Relaxed structures: KO3I

Films of KO3I with (010) faces were cut to different thicknesses. Each has the bulk's composition, and bare surfaces. The in-plane lattice was held at the bulk's, and all atoms relaxed.

The (010) surface of KO3I (P21/m), 6.4 Å film, relaxed in PBEsol (VASP):
10
Lattice="7.1871 0.0014 0 -1.2578 4.1301 0 0 0 19.0163" pbc="T T F"
O 3.752 0.322 6.784
I 4.201 4.055 7.222
O 6.198 1.562 7.499
K 1.215 2.622 8.505
O 3.952 3.481 8.931
O 1.978 0.651 10.086
K 4.714 1.51 10.512
O -0.269 2.57 11.517
I 1.729 0.076 11.794
O 2.178 3.81 12.233

The (010) surface of KO3I (P21/m), 9.6 Å film, relaxed in PBEsol (VASP):
15
Lattice="7.1871 0.0014 0 -1.2578 4.1301 0 0 0 22.2019" pbc="T T F"
O 3.467 3.568 6.82
O 6.28 1.662 7.651
I 4.995 3.955 7.678
K 1.537 2.683 8.269
O 4.513 3.655 9.424
O 1.946 0.565 9.711
I 0.844 0.114 11.101
K 4.457 1.379 11.101
O -0.112 2.434 11.101
O 1.946 0.565 12.491
O 4.513 3.655 12.778
K 1.537 2.683 13.933
I 4.995 3.955 14.524
O 6.28 1.662 14.551
O 3.467 3.568 15.382

The (010) surface of KO3I (P21/m), 12.7 Å film, relaxed in PBEsol (VASP):
20
Lattice="7.1871 0.0014 0 -1.2578 4.1301 0 0 0 25.3876" pbc="T T F"
O 4.171 0.454 7.041
I 5.882 0.004 7.415
O -0.485 1.615 7.449
K 1.57 2.763 8.482
O 4.474 3.704 9.187
O 2.17 0.727 10.047
K 4.52 1.437 11.004
O -0.145 2.498 10.975
I 0.798 0.172 11.112
O 4.429 3.653 12.612
O 1.501 0.478 12.775
I 5.131 3.96 14.276
O 6.074 1.633 14.413
K 1.409 2.695 14.384
O 3.759 3.404 15.34
O 1.455 0.428 16.2
K 4.359 1.369 16.905
O 6.414 2.516 17.938
I 0.047 4.128 17.972
O 1.758 3.678 18.346
